Relaxed structures: BaSrTiNbO6

In BaSrTiNbO6, one Sr atom in 4 was replaced by K, Sc or Y. All runs used one cell of 40 atoms, in which the atoms and the lattice relaxed.

K substituting for Sr in BaSrTiNbO6 (F-43m), 1 in 4, relaxed in PBEsol (VASP):
{"group": "P-43m", "cell": {"a": 7.978}, "sites": [["Ba", "1b", 0.5, 0.5, 0.5], ["Ba", "3d", 0, 0, 0.5], ["K", "1a", 0, 0, 0], ["Nb", "4e", 0.2491, 0.2491, 0.2491], ["O", "12i", 0.001, 0.2548, 0.7452], ["O", "12i", 0.2509, 0.2509, 0.5011], ["Sr", "3c", 0, 0.5, 0.5], ["Ti", "4e", 0.2503, 0.2503, 0.7497]]}

Sc substituting for Sr in BaSrTiNbO6 (F-43m), 1 in 4, relaxed in PBEsol (VASP) (doubtful: the result may have an error that comes from the set-up or the analysis):
40
Lattice="-0.0017 -8.0058 -0.0228 0.0017 0.0228 8.0058 -7.9447 -0.0017 -0.0017" pbc="T T T"
Nb -3.992 -0.004 -0.001
O -1.998 -3.962 0.18
Sr -1.99 -1.936 1.929
Ba -1.997 -6.033 1.953
O -7.665 -4.106 2.006
O -4.252 -4.096 1.986
Ba -5.964 -1.913 1.962
O -0.073 -0.05 1.974
O -3.915 -0.047 1.995
Sc -5.974 -5.371 2.615
O -7.665 -5.98 3.88
O -4.252 -6 3.89
O -1.973 -4.121 3.865
O -1.998 -7.806 4.025
Nb -3.936 -3.964 4.022
Ti -0.039 -3.959 4.028
O -3.836 -1.988 3.959
O -0.149 -2.009 3.961
O -5.951 -0.164 4.002
Nb -7.932 -0.002 3.966
Ti -3.995 0.006 3.974
O -5.983 -3.877 4.109
Sr -1.99 -6.057 6.05
O -3.836 -4.027 5.998
O -0.149 -4.026 5.977
Ba -1.99 -1.967 6.019
Sr -5.964 -1.938 6.049
O -7.931 0.009 5.985
O -3.997 0.01 5.974
Ba -5.964 -6.024 6.073
O -5.951 -3.984 7.822
O -3.915 -5.992 7.939
O -0.073 -6.012 7.936
Nb -7.932 -4.02 7.984
Ti -3.995 -4.012 7.992
O -7.931 -2.001 7.996
O -3.997 -2.012 7.996
O -5.977 -0.018 7.968
O -1.981 -0.018 7.968
Ti -0.002 0.012 7.999

Y substituting for Sr in BaSrTiNbO6 (F-43m), 1 in 4, relaxed in PBEsol (VASP) (doubtful: the result may have an error that comes from the set-up or the analysis):
40
Lattice="0.0114 -7.9873 -0.0063 -0.0018 0.0063 7.973 -7.9915 0.0114 0.0018" pbc="T T T"
Ti 0.009 -7.964 0.002
Nb -0.002 -3.994 0.008
O -7.953 -1.96 0
O -4.037 -2.006 0.02
O -4.025 -5.98 0.054
O -2.028 -3.948 0.071
O -5.992 -7.83 0.218
O -3.92 -7.911 1.994
Y -5.494 -6.168 1.988
Ba -1.91 -5.962 1.986
O -4.167 -4.124 1.977
O -7.96 -3.972 2.004
Ba -6.014 -2.013 1.99
Sr -1.944 -1.986 1.99
O -0.147 -0.011 1.977
O -5.975 -7.821 3.741
O -4.036 -5.997 3.913
O -2.012 -3.946 3.907
Nb 0.004 -7.955 3.964
O -0.057 -5.96 4.017
O -6.02 -3.988 4.048
Nb -4.016 -3.975 3.991
Ti -0.003 -3.986 3.975
O -7.958 -1.971 3.981
O -4.032 -1.972 3.954
Ti -3.986 -0.007 3.997
O -2.01 -7.975 4.088
Ba -6.009 -5.973 5.976
Sr -1.948 -5.951 5.971
O -3.946 -4.004 5.987
O -0.066 -3.975 5.966
Sr -6.058 -2.045 5.976
Ba -1.989 -1.996 5.973
O -7.847 -0.01 5.985
O -4.14 -0.023 5.96
O -0.061 -5.985 7.928
O -5.997 -4.002 7.914
Nb -3.986 -0.014 7.941
O -2.001 0.007 7.857
Ti -4.015 -3.984 7.964
